Ag5AuCu10 (Immm)

This crystal was built from Au3Cu5 (Cmmm) by replacing 83.3% of the Au by Ag in an ordered pattern.

The geometry is from r2SCAN (VASP, 500 eV cutoff) under symmetry constraints. Values from the machine-learned potential PET-MAD-S 1.6 and GAM (VASP) follow a separate relaxation.

Computing times, on virtual CPUs of a shared Intel Xeon server
Method | k-points | One run
r2SCAN (VASP) | 6×6×6 | 5 min on 16 CPUs
GAM (VASP) | 6×6×6 | 3.1 min on 8 CPUs
PET-MAD-S 1.6 | n/a | under 1 s on 1 CPU
One run is the wall time to compute the 16-atom cell from scratch, at fixed geometry with those k-points, plus any analysis of its bands, orbitals and charges, which differs between methods.

GAM is a nonseparable gradient functional of the Minnesota family, made for molecules, including those with transition metals. The density of states is a broadened average over interpolated bands, and can be 20% or more from the value at the Fermi level itself.

data_Ag5AuCu10
_symmetry_space_group_name_H-M 'Immm'
_symmetry_Int_Tables_number 71
_cell_length_a 7.474
_cell_length_b 7.635
_cell_length_c 7.707
_cell_angle_alpha 90
_cell_angle_beta 90
_cell_angle_gamma 90
loop_
_atom_site_label
_atom_site_fract_x
_atom_site_fract_y
_atom_site_fract_z
Cu1 0 0 0
Cu2 0 0.5 0
Cu3 0.248 0 0.2496
Cu4 0.2478 0.2504 0
Ag1 0.5 0 0
Au1 0 0 0.5
Ag2 0 0.2522 0.2387

Property | r2SCAN | PET-MAD-S 1.6 | GAM
Formation energy (eV/atom) | 0.085 | 0.090 | 0.082
Volume per atom (Å³) | 13.74 | 13.76 | 15.14
Bulk modulus (GPa) | n/a | 119 | n/a
Density of states within 0.4 eV of E_F (states/eV per atom) | 0.26 | n/a | 0.28

It has no band gap in r2SCAN.

At 0 K, PET-MAD-S 1.6 finds no imaginary vibration at the zone centre. In r2SCAN it is unstable against its elements.